Relaxed structures: WMoO6

In a sheet of WMoO6, every W atom was replaced by S, Cr, Te or Re. Each began in the structure of WMoO6, and the atoms and the in-plane lattice relaxed within its symmetry.

A sheet of CrMoO6, relaxed in PBE (VASP) (doubtful):
8
Lattice="3.5345 0 0 0 4.0988 0 0 0 19.2543" pbc="T T F"
O 1.767 1.155 6.511
Mo 1.767 1.398 8.178
O 1.767 3.13 8.33
O 0 0.999 8.801
O 1.767 1.017 10.574
O 0 3.109 10.893
Cr 0 0.596 11.049
O 0 0.872 12.601
